Relaxed structures: Ta2Nb2CN3

A uniaxial stress strained Ta2Nb2CN3 along [100]. Positive strain is tensile. Indices refer to the conventional cell of the ordered crystal (Cm). On the hexagonal axes of the simpler crystal in which C and N aren't told apart, [100] is of the type <10-12>. The atoms and the rest of the lattice relaxed, so that the only stress is the imposed one.

Ta2Nb2CN3 (Cm), relaxed in r2SCAN (VASP):
{"group": "Cm", "cell": {"a": 12.224, "b": 2.996, "c": 5.185, "beta": 115.04}, "sites": [["C", "2a", 0.2498, 0, 0.2498], ["N", "2a", 0, 0, 0.9969], ["N", "2a", 0.0014, 0.5, 0.5046], ["N", "2a", 0.2487, 0.5, 0.7487], ["Nb", "2a", 0.3736, 0.5, 0.2087], ["Nb", "2a", 0.374, 0, 0.7059], ["Ta", "2a", 0.1258, 0, 0.7941], ["Ta", "2a", 0.1266, 0.5, 0.2914]]}

Ta2Nb2CN3 (Cm), -1% uniaxial strain along [100], relaxed in r2SCAN (VASP):
{"group": "Cm", "cell": {"a": 12.101, "b": 3.002, "c": 5.184, "beta": 114.65}, "sites": [["C", "2a", 0.2498, 0, 0.2498], ["N", "2a", 0.0016, 0.5, 0.5049], ["N", "2a", 0.2487, 0.5, 0.7487], ["N", "2a", 0.4998, 0.5, 0.9966], ["Nb", "2a", 0.3737, 0.5, 0.2089], ["Nb", "2a", 0.374, 0, 0.7059], ["Ta", "2a", 0.1259, 0, 0.7941], ["Ta", "2a", 0.1265, 0.5, 0.2911]]}

Ta2Nb2CN3 (Cm), -1% uniaxial strain along [100], relaxed in PBEsol (VASP):
{"group": "Cm", "cell": {"a": 11.988, "b": 2.99, "c": 5.163, "beta": 114.83}, "sites": [["C", "2a", 0.25, 0, 0.2499], ["N", "2a", 0.0012, 0.5, 0.5046], ["N", "2a", 0.249, 0.5, 0.749], ["N", "2a", 0.4997, 0.5, 0.9964], ["Nb", "2a", 0.374, 0, 0.7065], ["Nb", "2a", 0.3741, 0.5, 0.2087], ["Ta", "2a", 0.1258, 0, 0.7935], ["Ta", "2a", 0.1261, 0.5, 0.2914]]}

Ta2Nb2CN3 (Cm), -2% uniaxial strain along [100], relaxed in r2SCAN (VASP):
{"group": "Cm", "cell": {"a": 11.979, "b": 3.009, "c": 5.183, "beta": 114.27}, "sites": [["C", "2a", 0.2502, 0.5, 0.7503], ["N", "2a", 0.0003, 0, 0.0038], ["N", "2a", 0.2513, 0, 0.2514], ["N", "2a", 0.4983, 0, 0.4947], ["Nb", "2a", 0.1261, 0.5, 0.2939], ["Nb", "2a", 0.1261, 0, 0.7906], ["Ta", "2a", 0.3736, 0, 0.7093], ["Ta", "2a", 0.3741, 0.5, 0.206]]}

Ta2Nb2CN3 (Cm), -2% uniaxial strain along [100], relaxed in PBEsol (VASP):
{"group": "Cm", "cell": {"a": 11.867, "b": 2.997, "c": 5.163, "beta": 114.47}, "sites": [["C", "2a", 0.25, 0, 0.2499], ["N", "2a", 0.0013, 0.5, 0.5051], ["N", "2a", 0.2491, 0.5, 0.7489], ["N", "2a", 0.4995, 0.5, 0.9961], ["Nb", "2a", 0.374, 0, 0.7066], ["Nb", "2a", 0.3742, 0.5, 0.209], ["Ta", "2a", 0.1259, 0, 0.7934], ["Ta", "2a", 0.126, 0.5, 0.2911]]}

Ta2Nb2CN3 (Cm), -3% uniaxial strain along [100], relaxed in r2SCAN (VASP):
{"group": "Cm", "cell": {"a": 11.857, "b": 3.016, "c": 5.185, "beta": 113.89}, "sites": [["C", "2a", 0.2502, 0.5, 0.7503], ["N", "2a", 0.0005, 0, 0.0043], ["N", "2a", 0.2512, 0, 0.2515], ["N", "2a", 0.4982, 0, 0.4942], ["Nb", "2a", 0.126, 0, 0.79], ["Nb", "2a", 0.1261, 0.5, 0.2937], ["Ta", "2a", 0.3737, 0, 0.7098], ["Ta", "2a", 0.374, 0.5, 0.2062]]}

Ta2Nb2CN3 (Cm), -3% uniaxial strain along [100], relaxed in PBEsol (VASP):
{"group": "Cm", "cell": {"a": 11.746, "b": 3.005, "c": 5.164, "beta": 114.11}, "sites": [["C", "2a", 0.25, 0.5, 0.7501], ["N", "2a", 0.0006, 0, 0.0043], ["N", "2a", 0.2509, 0, 0.2512], ["N", "2a", 0.4985, 0, 0.4945], ["Nb", "2a", 0.1257, 0, 0.7904], ["Nb", "2a", 0.1261, 0.5, 0.2932], ["Ta", "2a", 0.3741, 0.5, 0.2068], ["Ta", "2a", 0.3741, 0, 0.7094]]}

Ta2Nb2CN3 (Cm), -3% uniaxial strain along [100], other dimensions held, relaxed in r2SCAN (VASP):
{"group": "Cm", "cell": {"a": 11.857, "b": 2.996, "c": 5.158, "beta": 114.37}, "sites": [["C", "2a", 0.2501, 0.5, 0.7502], ["N", "2a", 0.0004, 0, 0.004], ["N", "2a", 0.2511, 0, 0.2513], ["N", "2a", 0.4984, 0, 0.4947], ["Nb", "2a", 0.126, 0, 0.7905], ["Nb", "2a", 0.1261, 0.5, 0.2937], ["Ta", "2a", 0.3738, 0, 0.7093], ["Ta", "2a", 0.3741, 0.5, 0.2062]]}

Ta2Nb2CN3 (Cm), -3% uniaxial strain along [100], other dimensions held, relaxed in PBEsol (VASP):
{"group": "Cm", "cell": {"a": 11.746, "b": 2.983, "c": 5.136, "beta": 114.53}, "sites": [["C", "2a", 0.2501, 0, 0.2499], ["N", "2a", 0.0013, 0.5, 0.505], ["N", "2a", 0.2492, 0.5, 0.749], ["N", "2a", 0.4995, 0.5, 0.9959], ["Nb", "2a", 0.374, 0, 0.7068], ["Nb", "2a", 0.3743, 0.5, 0.2092], ["Ta", "2a", 0.1259, 0, 0.7932], ["Ta", "2a", 0.1259, 0.5, 0.291]]}
